Be2Sn2BiSb3 (C2)

This crystal was built from BeSiSb2 (I-42d) by replacing 25% of the Sb by Bi in an ordered pattern, then replacing Si by Sn.

Method
Our DFT code relaxed the cell in r2SCAN, with our DFT code's soft PAW datasets, plane waves to 500 eV, Gaussian smearing of 0.1 eV. That geometry also served for the hybrid HSE06 (our DFT code). A copy was also relaxed with PBEsol (our DFT code) and the machine-learned potential MACE-MPA-0.

Computing times, on virtual CPUs of a shared AMD EPYC server
Method | k-points | One run
r2SCAN (our DFT code) | 8×8×8 | 3.3 min on 2 CPUs
r2SCAN (VASP) | 8×8×8 | not given
PBEsol (our DFT code) | 8×8×8 | 3.9 min on 1 CPU
TM (VASP) | 8×8×8 | not given
SCAN (VASP) | 8×8×8 | not given
HISS (our DFT code) | 5×5×5 | 2.1 min on 4 CPUs
HSE06 (our DFT code) | 8×8×8 | 2 min on 16 CPUs
MACE-MPA-0 | n/a | under 1 s on 1 CPU
One run is the wall time to compute the 8-atom cell from scratch, at fixed geometry with those k-points, plus any analysis of its bands, orbitals and charges, which differs between methods.

Spin-orbit coupling is left out of the properties listed below, though the crystal holds Bi and Sb. The density of states is a broadened average over interpolated bands, and can be 20% or more from the value at the Fermi level itself.

Structure
{"space_group": "C2 (No. 5)", "abc_angstrom": [13.734, 6.114, 6.128], "angles": [90, 116.35, 90], "sites": [["Be", "4c", 0.1292, 0.1207, 0.39], ["Sn", "4c", 0.3752, 0.1297, 0.126], ["Bi", "2a", 0, 0.3152, 0], ["Sb", "4c", 0.25, 0.3781, 0.7016], ["Sb", "2b", 0, 0.9278, 0.5]]}

Properties
Property | Method and value
Band gap (eV) | r2SCAN gives 0.19, HSE06 gives 0.46, PBEsol gives 0.00
Formation energy (eV/atom) | r2SCAN gives 0.014, PBEsol gives 0.076, MACE-MPA-0 gives 0.057
Volume per atom (Å³) | r2SCAN gives 28.82, PBEsol gives 28.19, MACE-MPA-0 gives 28.99
Bulk modulus (GPa) | MACE-MPA-0 gives 55
Density of states at E_F (states/eV per atom) | PBEsol gives 0.04

Stability
At 0 K, MACE-MPA-0 finds no imaginary vibration in a supercell of 64 atoms.